Relaxed structures: BaMn2Ge2

In BaMn2Ge2, a fraction x of the Ge atoms was replaced by Pb. Every composition used one cell of 10 atoms with 4 of these sites, and the atoms and the lattice relaxed.

Ba2Mn4PbGe3 (Amm2), spin-polarized, relaxed in r2SCAN (doubtful):
{"group": "Amm2", "cell": {"a": 6.42, "b": 6.407, "c": 11.971}, "sites": [["Ba", "2a", 0, 0, 0.9951], ["Ba", "2b", 0.5, 0, 0.5013], ["Ge", "2a", 0, 0, 0.3556], ["Ge", "2b", 0.5, 0, 0.1368], ["Ge", "2b", 0.5, 0, 0.8586], ["Mn", "8f", 0.2624, 0.238, 0.2548], ["Pb", "2a", 0, 0, 0.6335]]}

BaMn2PbGe (Cmcm), spin-polarized, not the ground state, relaxed in r2SCAN:
{"group": "Cmcm", "cell": {"a": 6.644, "b": 11.984, "c": 6.496}, "sites": [["Ba", "4c", 0, 0.255, 0.75], ["Ge", "4c", 0, 0.1132, 0.25], ["Mn", "8e", 0.2215, 0, 0], ["Pb", "4c", 0, 0.3869, 0.25]]}

BaMn2PbGe (Cmcm), spin-polarized, not the ground state, relaxed in HSE06 (doubtful):
{"group": "Cmcm", "cell": {"a": 6.689, "b": 11.928, "c": 6.577}, "sites": [["Ba", "4c", 0, 0.2541, 0.75], ["Ge", "4c", 0, 0.1218, 0.25], ["Mn", "8e", 0.2245, 0, 0], ["Pb", "4c", 0, 0.3757, 0.25]]}

Ba2Mn4Pb3Ge (Amm2), spin-polarized, not the ground state, relaxed in r2SCAN:
{"group": "Amm2", "cell": {"a": 6.685, "b": 6.673, "c": 12.224}, "sites": [["Ba", "2a", 0, 0, 0.0047], ["Ba", "2b", 0.5, 0, 0.4995], ["Ge", "2a", 0, 0, 0.6329], ["Mn", "8f", 0.232, 0.2322, 0.7448], ["Pb", "2a", 0, 0, 0.371], ["Pb", "2b", 0.5, 0, 0.1446], ["Pb", "2b", 0.5, 0, 0.8682]]}

Ba2Mn4Pb3Ge (Amm2), spin-polarized, not the ground state, relaxed in HSE06:
{"group": "Amm2", "cell": {"a": 6.781, "b": 6.722, "c": 12.244}, "sites": [["Ba", "2a", 0, 0, 0.0039], ["Ba", "2b", 0.5, 0, 0.5004], ["Ge", "2a", 0, 0, 0.6287], ["Mn", "8f", 0.2285, 0.2369, 0.7456], ["Pb", "2a", 0, 0, 0.3799], ["Pb", "2b", 0.5, 0, 0.1304], ["Pb", "2b", 0.5, 0, 0.8742]]}

BaMn2Pb2 (Fmmm), spin-polarized, relaxed in PBEsol:
{"group": "Fmmm", "cell": {"a": 6.662, "b": 6.666, "c": 12.09}, "sites": [["Ba", "4a", 0, 0, 0], ["Mn", "8f", 0.25, 0.25, 0.25], ["Pb", "8i", 0, 0, 0.3663]]}

BaMn2Pb2 (Fmmm), spin-polarized, relaxed in r2SCAN:
{"group": "Fmmm", "cell": {"a": 6.777, "b": 6.78, "c": 12.53}, "sites": [["Ba", "4a", 0, 0, 0], ["Mn", "8f", 0.25, 0.25, 0.25], ["Pb", "8i", 0, 0, 0.3676]]}

BaMn2Pb2 (started in Fmmm), spin-polarized, relaxed in HSE06:
{"group": "I4/mmm", "cell": {"a": 4.835, "c": 12.601}, "sites": [["Ba", "2a", 0, 0, 0], ["Mn", "4d", 0, 0.5, 0.25], ["Pb", "4e", 0, 0, 0.3746]]}
